Relaxed structures: ZnGeN2

Hydrostatic pressure was applied to ZnGeN2. The atoms and the lattice relaxed at each pressure.

ZnGeN2 (P-6m2), at 1.5 GPa, relaxed in PBE+D3(BJ) (VASP):
{"group": "P-6m2", "cell": {"a": 3.245, "c": 5.554}, "sites": [["Ge", "1a", 0, 0, 0], ["N", "1d", "1/3", "2/3", 0.5], ["N", "1e", "2/3", "1/3", 0], ["Zn", "1b", 0, 0, 0.5]]}

ZnGeN2 (P-6m2), at 3 GPa, relaxed in PBE+D3(BJ) (VASP):
{"group": "P-6m2", "cell": {"a": 3.236, "c": 5.485}, "sites": [["Ge", "1a", 0, 0, 0], ["N", "1d", "1/3", "2/3", 0.5], ["N", "1e", "2/3", "1/3", 0], ["Zn", "1b", 0, 0, 0.5]]}

ZnGeN2 (P-6m2), at 6 GPa, relaxed in PBE+D3(BJ) (VASP):
{"group": "P-6m2", "cell": {"a": 3.22, "c": 5.37}, "sites": [["Ge", "1a", 0, 0, 0], ["N", "1d", "1/3", "2/3", 0.5], ["N", "1e", "2/3", "1/3", 0], ["Zn", "1b", 0, 0, 0.5]]}
